Relaxed structures: CoPd4Al5

In CoPd4Al5, every Al atom was replaced by Ga, In or Sn. Each began in the structure of CoPd4Al5, and the atoms and the lattice relaxed within its symmetry.

CoPd4Al5 (P4/mmm), spin-polarized, relaxed in PBEsol (VASP):
{"group": "P4/mmm", "cell": {"a": 2.993, "c": 15.129}, "sites": [["Al", "1d", 0.5, 0.5, 0.5], ["Al", "2h", 0.5, 0.5, 0.0883], ["Al", "2h", 0.5, 0.5, 0.2946], ["Co", "1a", 0, 0, 0], ["Pd", "2g", 0, 0, 0.1922], ["Pd", "2g", 0, 0, 0.396]]}

CoPd4Ga5 (P4/mmm), held on the lattice of CoPd4Al5, spin-polarized, relaxed in PBEsol (VASP):
{"group": "P4/mmm", "cell": {"a": 2.993, "c": 15.128}, "sites": [["Co", "1a", 0, 0, 0], ["Ga", "1d", 0.5, 0.5, 0.5], ["Ga", "2h", 0.5, 0.5, 0.0875], ["Ga", "2h", 0.5, 0.5, 0.2941], ["Pd", "2g", 0, 0, 0.1901], ["Pd", "2g", 0, 0, 0.3961]]}
